Relaxed structures: NbOsSb

In NbOsSb, every Sb atom was replaced by P or As. Each began in the structure of NbOsSb, and the atoms and the lattice relaxed within its symmetry.

NbOsSb (F-43m), relaxed in GAM (VASP):
{"group": "F-43m", "cell": {"a": 6.187}, "sites": [["Nb", "4a", 0, 0, 0], ["Os", "4c", 0.25, 0.25, 0.25], ["Sb", "4b", 0, 0, 0.5]]}

NbOsSb (F-43m), relaxed in revTPSS (VASP):
{"group": "F-43m", "cell": {"a": 6.179}, "sites": [["Nb", "4a", 0, 0, 0], ["Os", "4c", 0.25, 0.25, 0.25], ["Sb", "4b", 0, 0, 0.5]]}

NbOsSb (F-43m), relaxed in TPSSh (VASP):
{"group": "F-43m", "cell": {"a": 6.178}, "sites": [["Nb", "4a", 0, 0, 0], ["Os", "4c", 0.25, 0.25, 0.25], ["Sb", "4b", 0, 0, 0.5]]}

NbOsP (F-43m), relaxed in GAM (VASP):
{"group": "F-43m", "cell": {"a": 5.802}, "sites": [["Nb", "4a", 0, 0, 0], ["Os", "4c", 0.25, 0.25, 0.25], ["P", "4b", 0, 0, 0.5]]}

NbOsP (F-43m), relaxed in revTPSS (VASP):
{"group": "F-43m", "cell": {"a": 5.863}, "sites": [["Nb", "4a", 0, 0, 0], ["Os", "4c", 0.25, 0.25, 0.25], ["P", "4b", 0, 0, 0.5]]}

NbOsAs (F-43m), relaxed in GAM (VASP):
{"group": "F-43m", "cell": {"a": 5.973}, "sites": [["As", "4b", 0, 0, 0.5], ["Nb", "4a", 0, 0, 0], ["Os", "4c", 0.25, 0.25, 0.25]]}

NbOsAs (F-43m), relaxed in revTPSS (VASP):
{"group": "F-43m", "cell": {"a": 5.975}, "sites": [["As", "4b", 0, 0, 0.5], ["Nb", "4a", 0, 0, 0], ["Os", "4c", 0.25, 0.25, 0.25]]}

NbOsAs (F-43m), relaxed in TPSSh (VASP):
{"group": "F-43m", "cell": {"a": 5.971}, "sites": [["As", "4b", 0, 0, 0.5], ["Nb", "4a", 0, 0, 0], ["Os", "4c", 0.25, 0.25, 0.25]]}

NbOsAs (F-43m), held on the lattice of NbOsSb, relaxed in r2SCAN (VASP):
{"group": "F-43m", "cell": {"a": 6.2}, "sites": [["As", "4b", 0, 0, 0.5], ["Nb", "4a", 0, 0, 0], ["Os", "4c", 0.25, 0.25, 0.25]]}

NbOsAs (F-43m), held on the lattice of NbOsSb, relaxed in PBEsol (Quantum ESPRESSO):
{"group": "F-43m", "cell": {"a": 6.166}, "sites": [["As", "4b", 0, 0, 0.5], ["Nb", "4a", 0, 0, 0], ["Os", "4c", 0.25, 0.25, 0.25]]}

NbOsAs (F-43m), held on the lattice of NbOsSb, relaxed in GAM (VASP):
{"group": "F-43m", "cell": {"a": 6.187}, "sites": [["As", "4b", 0, 0, 0.5], ["Nb", "4a", 0, 0, 0], ["Os", "4c", 0.25, 0.25, 0.25]]}

NbOsAs (F-43m), held on the lattice of NbOsSb, relaxed in revTPSS (VASP):
{"group": "F-43m", "cell": {"a": 6.179}, "sites": [["As", "4b", 0, 0, 0.5], ["Nb", "4a", 0, 0, 0], ["Os", "4c", 0.25, 0.25, 0.25]]}

NbOsAs (F-43m), held on the lattice of NbOsSb, relaxed in HSE06 (VASP):
{"group": "F-43m", "cell": {"a": 6.165}, "sites": [["As", "4b", 0, 0, 0.5], ["Nb", "4a", 0, 0, 0], ["Os", "4c", 0.25, 0.25, 0.25]]}
